Fe2Co3Ni2 (I4mm)

The starting structure is that of Fe (Im-3m), with 3/7 of the Fe replaced by Co and 2/7 of the Fe replaced by Ni in one ordered arrangement.

PBE: plane-wave DFT, gave the structure
PET-OMat-S: machine-learned potential, relaxed for itself

Computing times, on virtual CPUs of a shared Intel Xeon (Granite Rapids) server
Method | k-points | One run
PBE | 14×14×14 | 1.7 min on 16 CPUs
PET-OMat-S | n/a | under 1 s on 1 CPU
One run is the wall time to compute the 7-atom cell from scratch, at fixed geometry with those k-points, plus any analysis of its bands, orbitals and charges, which differs between methods.

The density of states is a broadened average over interpolated bands, and can be 20% or more from the value at the Fermi level itself. Bulk Fe2Co3Ni2 was computed with parallel spins. At its relaxed geometry under PBE, the lower of two antiparallel starts ends within 15 meV per magnetic atom, so the true order is left open.

Formation energy (eV/atom): PBE gives 0.009, PET-OMat-S gives 0.009
Spin moment per atom (μB): PBE gives 1.60
Volume per atom (Å³): PBE gives 11.15, PET-OMat-S gives 11.08
Bulk modulus (GPa): PET-OMat-S gives 170
Density of states at E_F (states/eV per atom): PBE gives 0.97

It has no band gap in PBE, and the states at the Fermi level are mainly Co d, Ni d and Fe d.

At 0 K, PET-OMat-S finds no imaginary vibration at the zone centre.

The crystal is tetragonal (I4mm). Its primitive cell in POSCAR format:
Fe2Co3Ni2
1.0
1.7542 0 1.7542
1.7542 0 -1.7542
0 12.6781 1.7542
Fe Co Ni
2 3 2
Direct
0.1459 0.8541 0.7082
0.5694 0.4306 0.8612
0.9953 0.0047 0.0093
0.4276 0.5724 0.1448
0.8568 0.1432 0.2863
0.2879 0.7121 0.4242
0.717 0.283 0.566